Relaxed structures: Pb2CdS3

Films of Pb2CdS3 with (100) faces were cut to different thicknesses. Each has the bulk's composition, and bare surfaces. Indices refer to the conventional cell of the ordered crystal (Immm). The in-plane lattice was held at the bulk's, and all atoms relaxed.

The (100) surface of Pb2CdS3 (Immm), 4.0 Å film, relaxed in r2SCAN (VASP):
12
Lattice="12.308 0 0 0 5.8961 0 0 0 15.0072" pbc="T T F"
Pb 2.295 0 6.201
Pb 10.013 0 6.201
S 2.353 2.948 6.581
S 9.955 2.948 6.581
Cd 0 2.948 7.259
S 6.154 2.948 7.395
S 0 0 7.612
Cd 6.154 0 7.748
S 3.801 0 8.426
S 8.507 0 8.426
Pb 3.859 2.948 8.806
Pb 8.449 2.948 8.806

The (100) surface of Pb2CdS3 (Immm), 4.0 Å film, relaxed in PBEsol (GPAW):
12
Lattice="12.1132 0 0 0 5.8232 0 0 0 15.0072" pbc="T T F"
Pb 2.27 0 6.191
Pb 9.843 0 6.191
S 2.334 2.912 6.575
S 9.78 2.912 6.575
Cd 0 2.912 7.235
S 6.057 2.912 7.404
S 0 0 7.603
Cd 6.057 0 7.772
S 3.723 0 8.433
S 8.39 0 8.433
Pb 3.787 2.912 8.817
Pb 8.327 2.912 8.817

The (100) surface of Pb2CdS3 (Immm), 6.0 Å film, relaxed in r2SCAN (VASP):
18
Lattice="12.308 0 0 0 5.8961 0 0 0 17.0143" pbc="T T F"
Pb 1.975 0 6.487
Pb 10.333 0 6.487
S 6.154 2.948 6.473
S 1.915 2.948 6.641
S 10.393 2.948 6.641
Cd 6.154 0 6.81
S 0 0 8.507
S 3.968 0 8.507
S 8.34 0 8.507
Cd 0 2.948 8.507
Pb 4.032 2.948 8.507
Pb 8.276 2.948 8.507
Cd 6.154 0 10.204
S 1.915 2.948 10.374
S 10.393 2.948 10.374
Pb 1.975 0 10.527
Pb 10.333 0 10.527
S 6.154 2.948 10.541

The (100) surface of Pb2CdS3 (Immm), 6.0 Å film, relaxed in PBEsol (GPAW):
18
Lattice="12.1132 0 0 0 5.8232 0 0 0 17.0143" pbc="T T F"
Pb 1.931 0 6.489
Pb 10.183 0 6.489
S 6.057 2.912 6.524
S 1.892 2.912 6.66
S 10.221 2.912 6.66
Cd 6.057 0 6.838
S 0 0 8.507
S 3.88 0 8.507
S 8.233 0 8.507
Cd 0 2.912 8.507
Pb 3.969 2.912 8.507
Pb 8.144 2.912 8.507
Cd 6.057 0 10.176
S 1.892 2.912 10.355
S 10.221 2.912 10.355
Pb 1.931 0 10.525
Pb 10.183 0 10.525
S 6.057 2.912 10.49

The (100) surface of Pb2CdS3 (Immm), 8.0 Å film, relaxed in r2SCAN (VASP):
24
Lattice="12.308 0 0 0 5.8961 0 0 0 19.0215" pbc="T T F"
Pb 2.108 0 6.099
Pb 10.2 0 6.099
S 2.221 2.948 6.404
S 10.087 2.948 6.404
S 6.154 2.948 6.509
Cd 6.154 0 6.924
Cd 0 2.948 7.425
S 0 0 7.837
S 3.957 0 8.04
S 8.351 0 8.04
Pb 4.136 2.948 8.348
Pb 8.172 2.948 8.348
Pb 2.018 0 10.673
Pb 10.29 0 10.673
S 2.197 2.948 10.982
S 10.111 2.948 10.982
S 6.154 2.948 11.184
Cd 6.154 0 11.596
Cd 0 2.948 12.097
S 0 0 12.512
S 3.933 0 12.618
S 8.374 0 12.618
Pb 4.046 2.948 12.923
Pb 8.262 2.948 12.923

The (100) surface of Pb2CdS3 (Immm), 8.0 Å film, relaxed in PBEsol (GPAW):
24
Lattice="12.1132 0 0 0 5.8232 0 0 0 19.0215" pbc="T T F"
Pb 2.068 0 6.157
Pb 10.045 0 6.157
S 2.204 2.912 6.45
S 9.909 2.912 6.45
S 6.057 2.912 6.552
Cd 6.057 0 6.962
Cd 0 2.912 7.448
S 0 0 7.92
S 3.891 0 8.093
S 8.223 0 8.093
Pb 4.084 2.912 8.414
Pb 8.029 2.912 8.414
Pb 1.973 0 10.607
Pb 10.14 0 10.607
S 2.166 2.912 10.929
S 9.947 2.912 10.929
S 6.057 2.912 11.101
Cd 6.057 0 11.573
Cd 0 2.912 12.06
S 0 0 12.469
S 3.853 0 12.571
S 8.261 0 12.571
Pb 3.989 2.912 12.865
Pb 8.125 2.912 12.865
